Computed properties of Zr2Ti2MoC4 (Cm)

Zr2Ti2MoC4 was built from Ti4MoC4 (I4/m) by replacing 50% of the Ti by Zr in an ordered pattern.

We optimised the atoms and lattice with plane-wave r2SCAN in VASP, keeping the symmetry. For comparison we relaxed it with PBEsol (Quantum ESPRESSO) and the machine-learned potential MACE-MPA-0.

Computing times, on virtual CPUs of a shared Intel Xeon server
Method | k-points | One run
r2SCAN (VASP) | 9×9×9 | not given
r2SCAN (GPAW) | 9×9×9 | 10 min on 8 CPUs
PBEsol (Quantum ESPRESSO) | 9×9×9 | not given
TASK (VASP) | 9×9×9 | not given
MACE-MPA-0 | n/a | under 1 s on 1 CPU
One run is the wall time to compute the 9-atom cell from scratch, at fixed geometry with those k-points, plus any analysis of its bands, orbitals and charges, which differs between methods.

The formation energy's elemental references include diamond-cubic C. The density of states is a broadened average over interpolated bands, and can be 20% or more from the value at the Fermi level itself. The k-mesh alone can make changes of about 3% in the density of states, so its trend here is hardly resolved.

data_Zr2Ti2MoC4
_symmetry_space_group_name_H-M 'Cm'
_symmetry_Int_Tables_number 8
_cell_length_a 9.924
_cell_length_b 4.585
_cell_length_c 7.007
_cell_angle_alpha 90
_cell_angle_beta 134.88
_cell_angle_gamma 90
loop_
_atom_site_label
_atom_site_fract_x
_atom_site_fract_y
_atom_site_fract_z
C1 0.0947 0 0.3847
C2 0.9048 0 0.6075
C3 0.2919 0 0.2058
C4 0.7044 0 0.8087
Zr1 0.1964 0 0.8036
Ti1 0.8134 0 0.2047
Zr2 0.6058 0 0.4087
Ti2 0.3896 0 0.5768
Mo1 0.9991 0 0.9994

At 0 K, MACE-MPA-0 finds no imaginary vibration in a supercell of 72 atoms. Its r2SCAN energy of mixing from Ti4MoC4 and Zr4MoC4 in the I4/m structure is +56 meV/atom.

Property | r2SCAN | PBEsol | MACE-MPA-0
Formation energy (eV/atom) | −0.787 | −0.704 | −0.675
Volume per atom (Å³) | 12.55 | 12.20 | 12.57
Bulk modulus (GPa) | n/a | n/a | 200
Density of states within 0.4 eV of E_F (states/eV per atom) | 0.43 | 0.45 | n/a

It has no band gap in r2SCAN, and the states at the Fermi level are mainly Mo d and Ti d.